Relaxed structures: Ba2Se3

Films of Ba2Se3 with (001) faces were cut to different thicknesses. Each has the bulk's composition, and bare surfaces. The in-plane lattice was held at the bulk's, and all atoms relaxed.

Ba2Se3 (P-1), relaxed in r2SCAN (our DFT code):
{"group": "P-1", "cell": {"a": 5.161, "b": 5.205, "c": 6.725, "alpha": 82.46, "beta": 82.04, "gamma": 74.48}, "sites": [["Ba", "2i", 0.3193, 0.3147, 0.2342], ["Se", "1a", 0, 0, 0], ["Se", "2i", 0.2845, 0.286, 0.7281]]}

Ba2Se3 (P-1), relaxed in PBEsol (GPAW):
{"group": "P-1", "cell": {"a": 5.103, "b": 5.138, "c": 6.638, "alpha": 82.03, "beta": 81.69, "gamma": 74.34}, "sites": [["Ba", "2i", 0.3187, 0.3151, 0.2341], ["Se", "1a", 0, 0, 0], ["Se", "2i", 0.2872, 0.2882, 0.7281]]}

Ba2Se3 (P-1), relaxed in GAM (VASP) (doubtful: it relaxed to a cell whose proportions differ from the given one's by over 8%):
{"group": "P-1", "cell": {"a": 5.044, "b": 5.543, "c": 6.851, "alpha": 85.42, "beta": 80.64, "gamma": 75.58}, "sites": [["Ba", "2i", 0.3392, 0.2893, 0.2401], ["Se", "1a", 0, 0, 0], ["Se", "2i", 0.2734, 0.2931, 0.732]]}

The (001) surface of Ba2Se3 (P-1), 6.5 Å film, relaxed in r2SCAN (our DFT code):
5
Lattice="5.202 0.0124 0 -1.3941 4.9719 0 0 0 16.5501" pbc="T T F"
Se 1.216 2.987 6.499
Ba 3.871 0.999 6.799
Se -0.456 4.228 8.275
Ba 1.813 2.497 9.751
Se 4.469 0.509 10.051

The (001) surface of Ba2Se3 (P-1), 6.5 Å film, relaxed in PBEsol (GPAW):
5
Lattice="5.1374 0.0054 0 -1.3834 4.9132 0 0 0 16.5501" pbc="T T F"
Se 1.201 2.944 6.528
Ba 3.813 0.985 6.815
Se -0.456 4.177 8.275
Ba 1.796 2.46 9.735
Se 4.408 0.502 10.022

The (001) surface of Ba2Se3 (P-1), 6.5 Å film, relaxed in GAM (VASP):
5
Lattice="5.5381 0.1302 0 -1.3713 4.8538 0 0 0 16.5501" pbc="T T F"
Se 1.473 3.069 6.493
Ba 4.312 1.223 6.747
Se -0.389 4.144 8.275
Ba 1.819 2.341 9.804
Se 4.658 0.495 10.057

The (001) surface of Ba2Se3 (P-1), 6.5 Å film, relaxed in HSE06 (our DFT code):
5
Lattice="5.2066 0.0177 0 -1.3903 4.9572 0 0 0 16.5501" pbc="T T F"
Se 1.221 2.988 6.522
Ba 3.887 1.006 6.804
Se -0.452 4.216 8.275
Ba 1.806 2.487 9.746
Se 4.472 0.504 10.028

The (001) surface of Ba2Se3 (P-1), 13.0 Å film, relaxed in r2SCAN (our DFT code):
10
Lattice="5.202 0.0124 0 -1.3941 4.9719 0 0 0 23.061" pbc="T T F"
Se 1.46 2.801 6.099
Ba 4.153 0.778 6.753
Se 0.031 3.872 7.781
Se 4.622 0.395 9.948
Ba 1.994 2.361 9.88
Se 2.001 2.356 13.113
Ba 4.629 0.391 13.181
Se -0.004 3.839 15.28
Ba 2.47 1.974 16.308
Se 3.769 4.923 16.962

The (001) surface of Ba2Se3 (P-1), 13.0 Å film, relaxed in PBEsol (GPAW):
10
Lattice="5.1374 0.0054 0 -1.3834 4.9132 0 0 0 23.061" pbc="T T F"
Se 1.299 2.87 6.404
Ba 3.935 0.89 6.839
Se -0.226 4.009 8.105
Ba 1.916 2.368 9.846
Se 4.523 0.415 9.991
Se 2.014 2.294 13.07
Ba 4.621 0.341 13.215
Se 0.243 3.608 14.956
Ba 2.602 1.819 16.222
Se -1.282 4.747 16.657

The (001) surface of Ba2Se3 (P-1), 13.0 Å film, relaxed in GAM (VASP):
10
Lattice="5.5381 0.1302 0 -1.3713 4.8538 0 0 0 23.061" pbc="T T F"
Se 1.956 2.818 5.665
Ba 4.802 0.854 6.565
Se 0.572 3.738 7.407
Se 4.96 0.514 9.877
Ba 2.173 2.318 9.916
Ba 4.94 0.536 13.145
Se 2.153 2.34 13.184
Se -0.369 3.84 15.654
Ba 2.311 2 16.496
Se 3.786 4.89 17.396

The (001) surface of Ba2Se3 (P-1), 13.0 Å film, relaxed in HSE06 (our DFT code):
10
Lattice="5.2066 0.0177 0 -1.3903 4.9572 0 0 0 23.061" pbc="T T F"
Se 1.552 2.738 5.931
Ba 4.266 0.708 6.714
Se 0.186 3.76 7.634
Se 4.635 0.394 9.924
Ba 2.013 2.343 9.914
Ba 4.619 0.408 13.147
Se 1.996 2.356 13.137
Se -0.151 3.93 15.427
Ba 2.365 2.043 16.347
Se 3.689 4.97 17.13

The (001) surface of Ba2Se3 (P-1), 19.5 Å film, relaxed in r2SCAN (our DFT code):
15
Lattice="5.202 0.0124 0 -1.3941 4.9719 0 0 0 29.5718" pbc="T T F"
Se 1.477 2.793 6.079
Ba 4.172 0.77 6.711
Se 0.034 3.874 7.759
Ba 2.031 2.338 9.791
Se 4.66 0.373 9.911
Se 2.137 2.26 13.014
Ba 4.791 0.273 13.207
Se 0.483 3.483 14.786
Ba 2.771 1.734 16.365
Se -1.171 4.707 16.558
Se 2.902 1.634 19.661
Ba -1.066 4.628 19.78
Se 0.931 3.093 21.812
Ba 3.39 1.237 22.861
Se -0.512 4.173 23.493

The (001) surface of Ba2Se3 (P-1), 19.5 Å film, relaxed in PBEsol (GPAW):
15
Lattice="5.1374 0.0054 0 -1.3834 4.9132 0 0 0 29.5718" pbc="T T F"
Se 1.302 2.871 6.393
Ba 3.941 0.89 6.826
Se -0.228 4.013 8.103
Ba 1.927 2.364 9.815
Se 4.534 0.41 9.989
Se 2.107 2.226 13.028
Ba 4.72 0.268 13.239
Se 0.472 3.44 14.786
Ba 2.744 1.705 16.332
Se -1.163 4.654 16.544
Se 2.93 1.563 19.583
Ba -0.983 4.517 19.757
Se 1.172 2.867 21.469
Ba 3.524 1.083 22.746
Se -0.358 4.01 23.179

The (001) surface of Ba2Se3 (P-1), 19.5 Å film, relaxed in HSE06 (our DFT code):
15
Lattice="5.2066 0.0177 0 -1.3903 4.9572 0 0 0 29.5718" pbc="T T F"
Se 1.592 2.734 5.946
Ba 4.303 0.705 6.697
Se 0.205 3.769 7.632
Ba 2.076 2.319 9.833
Se 4.697 0.372 9.904
Se 2.148 2.265 13.043
Ba 4.81 0.286 13.201
Se 0.487 3.475 14.786
Ba 2.76 1.723 16.371
Se -1.175 4.684 16.529
Se 2.873 1.638 19.668
Ba -1.103 4.63 19.739
Se 0.768 3.18 21.94
Ba 3.267 1.304 22.875
Se -0.618 4.216 23.626
